Relaxed structures: TiPd3

A uniaxial stress strained TiPd3 along [001]. Positive strain is tensile. The atoms and the rest of the lattice relaxed, so that the only stress is the imposed one.

TiPd3 (Pm-3m), relaxed in vdW-DF-cx (SIESTA):
{"group": "Pm-3m", "cell": {"a": 3.871}, "sites": [["Pd", "3c", 0, 0.5, 0.5], ["Ti", "1a", 0, 0, 0]]}

TiPd3 (Pm-3m), -1.6% uniaxial strain along [001], relaxed in PBEsol (our DFT code):
{"group": "P4/mmm", "cell": {"a": 3.89, "c": 3.805}, "sites": [["Pd", "1c", 0.5, 0.5, 0], ["Pd", "2e", 0, 0.5, 0.5], ["Ti", "1a", 0, 0, 0]]}

TiPd3 (Pm-3m), -1.6% uniaxial strain along [001], relaxed in LDA (Quantum ESPRESSO):
{"group": "P4/mmm", "cell": {"a": 3.859, "c": 3.775}, "sites": [["Pd", "1c", 0.5, 0.5, 0], ["Pd", "2e", 0, 0.5, 0.5], ["Ti", "1a", 0, 0, 0]]}

TiPd3 (Pm-3m), -1.6% uniaxial strain along [001], relaxed in r2SCAN (our DFT code):
{"group": "P4/mmm", "cell": {"a": 3.916, "c": 3.83}, "sites": [["Pd", "1c", 0.5, 0.5, 0], ["Pd", "2e", 0, 0.5, 0.5], ["Ti", "1a", 0, 0, 0]]}

TiPd3 (Pm-3m), -1.6% uniaxial strain along [001], relaxed in vdW-DF-cx (SIESTA):
{"group": "P4/mmm", "cell": {"a": 3.894, "c": 3.809}, "sites": [["Pd", "1c", 0.5, 0.5, 0], ["Pd", "2e", 0, 0.5, 0.5], ["Ti", "1a", 0, 0, 0]]}

TiPd3 (Pm-3m), -0.8% uniaxial strain along [001], relaxed in PBEsol (our DFT code):
{"group": "P4/mmm", "cell": {"a": 3.878, "c": 3.836}, "sites": [["Pd", "1c", 0.5, 0.5, 0], ["Pd", "2e", 0, 0.5, 0.5], ["Ti", "1a", 0, 0, 0]]}

TiPd3 (Pm-3m), -0.8% uniaxial strain along [001], relaxed in LDA (Quantum ESPRESSO):
{"group": "P4/mmm", "cell": {"a": 3.848, "c": 3.806}, "sites": [["Pd", "1c", 0.5, 0.5, 0], ["Pd", "2e", 0, 0.5, 0.5], ["Ti", "1a", 0, 0, 0]]}

TiPd3 (Pm-3m), -0.8% uniaxial strain along [001], relaxed in r2SCAN (our DFT code):
{"group": "P4/mmm", "cell": {"a": 3.904, "c": 3.861}, "sites": [["Pd", "1c", 0.5, 0.5, 0], ["Pd", "2e", 0, 0.5, 0.5], ["Ti", "1a", 0, 0, 0]]}

TiPd3 (Pm-3m), -0.8% uniaxial strain along [001], relaxed in vdW-DF-cx (SIESTA):
{"group": "P4/mmm", "cell": {"a": 3.882, "c": 3.84}, "sites": [["Pd", "1c", 0.5, 0.5, 0], ["Pd", "2e", 0, 0.5, 0.5], ["Ti", "1a", 0, 0, 0]]}

TiPd3 (Pm-3m), +0.8% uniaxial strain along [001], relaxed in PBEsol (our DFT code):
{"group": "P4/mmm", "cell": {"a": 3.857, "c": 3.898}, "sites": [["Pd", "1c", 0.5, 0.5, 0], ["Pd", "2e", 0, 0.5, 0.5], ["Ti", "1a", 0, 0, 0]]}

TiPd3 (Pm-3m), +0.8% uniaxial strain along [001], relaxed in LDA (Quantum ESPRESSO):
{"group": "P4/mmm", "cell": {"a": 3.826, "c": 3.867}, "sites": [["Pd", "1c", 0.5, 0.5, 0], ["Pd", "2e", 0, 0.5, 0.5], ["Ti", "1a", 0, 0, 0]]}

TiPd3 (Pm-3m), +0.8% uniaxial strain along [001], relaxed in r2SCAN (our DFT code):
{"group": "P4/mmm", "cell": {"a": 3.882, "c": 3.924}, "sites": [["Pd", "1c", 0.5, 0.5, 0], ["Pd", "2e", 0, 0.5, 0.5], ["Ti", "1a", 0, 0, 0]]}

TiPd3 (Pm-3m), +0.8% uniaxial strain along [001], relaxed in vdW-DF-cx (SIESTA):
{"group": "P4/mmm", "cell": {"a": 3.861, "c": 3.902}, "sites": [["Pd", "1c", 0.5, 0.5, 0], ["Pd", "2e", 0, 0.5, 0.5], ["Ti", "1a", 0, 0, 0]]}

TiPd3 (Pm-3m), +1.6% uniaxial strain along [001], relaxed in PBEsol (our DFT code):
{"group": "P4/mmm", "cell": {"a": 3.847, "c": 3.929}, "sites": [["Pd", "1c", 0.5, 0.5, 0], ["Pd", "2e", 0, 0.5, 0.5], ["Ti", "1a", 0, 0, 0]]}

TiPd3 (Pm-3m), +1.6% uniaxial strain along [001], relaxed in LDA (Quantum ESPRESSO):
{"group": "P4/mmm", "cell": {"a": 3.816, "c": 3.898}, "sites": [["Pd", "1c", 0.5, 0.5, 0], ["Pd", "2e", 0, 0.5, 0.5], ["Ti", "1a", 0, 0, 0]]}

TiPd3 (Pm-3m), +1.6% uniaxial strain along [001], relaxed in r2SCAN (our DFT code):
{"group": "P4/mmm", "cell": {"a": 3.871, "c": 3.955}, "sites": [["Pd", "1c", 0.5, 0.5, 0], ["Pd", "2e", 0, 0.5, 0.5], ["Ti", "1a", 0, 0, 0]]}

TiPd3 (Pm-3m), +1.6% uniaxial strain along [001], relaxed in vdW-DF-cx (SIESTA):
{"group": "P4/mmm", "cell": {"a": 3.851, "c": 3.933}, "sites": [["Pd", "1c", 0.5, 0.5, 0], ["Pd", "2e", 0, 0.5, 0.5], ["Ti", "1a", 0, 0, 0]]}

TiPd3 (Pm-3m), +1.6% uniaxial strain along [001], other dimensions held, relaxed in PBEsol (our DFT code):
{"group": "P4/mmm", "cell": {"a": 3.867, "c": 3.929}, "sites": [["Pd", "1c", 0.5, 0.5, 0], ["Pd", "2e", 0, 0.5, 0.5], ["Ti", "1a", 0, 0, 0]]}

TiPd3 (Pm-3m), +1.6% uniaxial strain along [001], other dimensions held, relaxed in LDA (Quantum ESPRESSO):
{"group": "P4/mmm", "cell": {"a": 3.837, "c": 3.898}, "sites": [["Pd", "1c", 0.5, 0.5, 0], ["Pd", "2e", 0, 0.5, 0.5], ["Ti", "1a", 0, 0, 0]]}

TiPd3 (Pm-3m), +1.6% uniaxial strain along [001], other dimensions held, relaxed in r2SCAN (our DFT code):
{"group": "P4/mmm", "cell": {"a": 3.892, "c": 3.955}, "sites": [["Pd", "1c", 0.5, 0.5, 0], ["Pd", "2e", 0, 0.5, 0.5], ["Ti", "1a", 0, 0, 0]]}

TiPd3 (Pm-3m), +1.6% uniaxial strain along [001], other dimensions held, relaxed in vdW-DF-cx (SIESTA):
{"group": "P4/mmm", "cell": {"a": 3.871, "c": 3.933}, "sites": [["Pd", "1c", 0.5, 0.5, 0], ["Pd", "2e", 0, 0.5, 0.5], ["Ti", "1a", 0, 0, 0]]}
